Relaxed structures: WMo3N4

In WMo3N4, every Mo atom was replaced by Ti or Ta. Each began in the structure of WMo3N4, and the atoms and the lattice relaxed within its symmetry.

WTa3N4 (P-3m1), held on the lattice of WMo3N4, relaxed in LDA (VASP):
{"group": "P-3m1", "cell": {"a": 2.82, "c": 11.309}, "sites": [["N", "2d", "1/3", "2/3", 0.6249], ["N", "2d", "1/3", "2/3", 0.8711], ["Ta", "1a", 0, 0, 0], ["Ta", "2c", 0, 0, 0.2516], ["W", "1b", 0, 0, 0.5]]}
